RbLaAu2Br6 (R3)

RbLaAu2Br6 was built from KYIn2Br6 (R3) by replacing Y by La, then replacing K by Rb, then replacing In by Au.

r2SCAN: meta-GGA DFT (our DFT code), gave the structure
G0W0@HSE06: many-body GW (VASP), at the r2SCAN geometry
PBEsol: plane-wave DFT (our DFT code), relaxed for itself

Computing times, on virtual CPUs of a shared Intel Xeon server
Method | k-points | One run
r2SCAN (our DFT code) | 4×4×4 | 2.5 min on 1 CPU
PBEsol (our DFT code) | 4×4×4 | 51 s on 2 CPUs
r2SCAN+SOC (our DFT code) | 4×4×4 | 3.4 min on 2 CPUs
HSEsol (VASP) | 2×2×2 | not given
HSE06 (our DFT code) | 2×2×2 | 85 s on 1 CPU
G0W0@HSE06 (VASP) | 2×2×2 | not given
evGW@r2SCAN (VASP) | 2×2×2 | not given
One run is the wall time to compute the 10-atom cell from scratch, at fixed geometry with those k-points, plus any analysis of its bands, orbitals and charges, which differs between methods.

A machine-learned potential finds that this structure, once disturbed, distorts and gains at least 100 meV per atom. The G0W0@HSE06 gap is rough, as its basis and k-mesh aren't fully converged. The formation energy's elemental references include the Br2 molecule.

data_RbLaAu2Br6
_symmetry_space_group_name_H-M 'R3'
_symmetry_Int_Tables_number 146
_cell_length_a 7.473
_cell_length_b 7.473
_cell_length_c 20.485
_cell_angle_alpha 90
_cell_angle_beta 90
_cell_angle_gamma 120
loop_
_atom_site_label
_atom_site_fract_x
_atom_site_fract_y
_atom_site_fract_z
Rb1 0 0 0.0132
Br1 0.3218 0.0139 0.2243
Br2 0.5709 0.0043 0.0617
La1 0 0 0.4888
Au1 0 0 0.3086
Au2 0 0 0.8229

Band gap (eV): r2SCAN gives 0.42, G0W0@HSE06 gives 1.65, PBEsol gives 0.00
Formation energy (eV/atom): r2SCAN gives −1.320, PBEsol gives −1.151
Volume per atom (Å³): r2SCAN gives 33.02, PBEsol gives 31.35
Harmonic-mean electron mass (m_e): r2SCAN gives 0.304

In r2SCAN the valence edge is mainly Br p and Au d; the conduction edge is mainly Au s. evGW@r2SCAN tends to overestimate gaps. The self-consistent evGW@r2SCAN in the program VASP gives a band gap of 1.71 eV.

At 0 K, PBEsol finds it unstable, with imaginary vibration at the zone centre (down to 65i cm⁻¹).